Crystal record: K3PbSe3 (C2/m)

K3PbSe3 was built from K3GeSe3 (C2/m) by replacing Ge by Pb.

How was it computed?
Our DFT code relaxed the cell in r2SCAN, with our DFT code's soft PAW datasets, plane waves to 500 eV, Gaussian smearing of 0.02 eV. That geometry also served for the hybrid HSE06 (VASP). A copy was also relaxed with PBEsol (our DFT code) and the machine-learned potential PET-MAD-S 1.6.

Computing times, on virtual CPUs of a shared AMD EPYC server
Method | k-points | One run
r2SCAN (our DFT code) | 4×4×3 | 64 s on 2 CPUs
PBEsol (our DFT code) | 4×4×3 | 68 s on 1 CPU
TASK (GPAW) | 4×4×3 | not given
HSE06 (VASP) | 2×2×2 | not given
PBEsol0 (our DFT code) | 2×2×2 | 54 s on 2 CPUs
PET-MAD-S 1.6 | n/a | under 1 s on 1 CPU
One run is the wall time to compute the 14-atom cell from scratch, at fixed geometry with those k-points, plus any analysis of its bands, orbitals and charges, which differs between methods.

Spin-orbit coupling is left out of the properties listed below, though the crystal holds Pb.

Where are the atoms?
{"space_group": "C2/m (No. 12)", "abc_angstrom": [9.366, 13.35, 8.917], "angles": [90, 117.02, 90], "sites": [["K", "4e", 0.25, 0.25, 0], ["K", "4h", 0, 0.1607, 0.5], ["K", "4i", 0.2961, 0, 0.3199], ["Pb", "4i", 0.63, 0, 0.1704], ["Se", "4i", 0.1008, 0, 0.8539], ["Se", "8j", 0.1013, 0.3388, 0.3206]]}

What does the calculation predict?
Property | Method and value
Band gap (eV) | r2SCAN gives 0.93, HSE06 gives 1.33, PBEsol gives 0.61
Formation energy (eV/atom) | r2SCAN gives −1.056, PBEsol gives −0.847, PET-MAD-S 1.6 gives −1.072
Volume per atom (Å³) | r2SCAN gives 35.48, PBEsol gives 34.18, PET-MAD-S 1.6 gives 35.69
Bulk modulus (GPa) | PET-MAD-S 1.6 gives 16
Harmonic-mean electron mass (m_e) | r2SCAN gives 0.538, PBEsol gives 0.391

In r2SCAN the gap is indirect; the valence edge is mainly Se p; the conduction edge is mainly Se p and Pb s. The hybrid PBEsol0 in our DFT code disagrees on the band gap, giving 1.90 eV.

What is known of its stability?
At 0 K, r2SCAN finds a vibration that is very soft or unstable.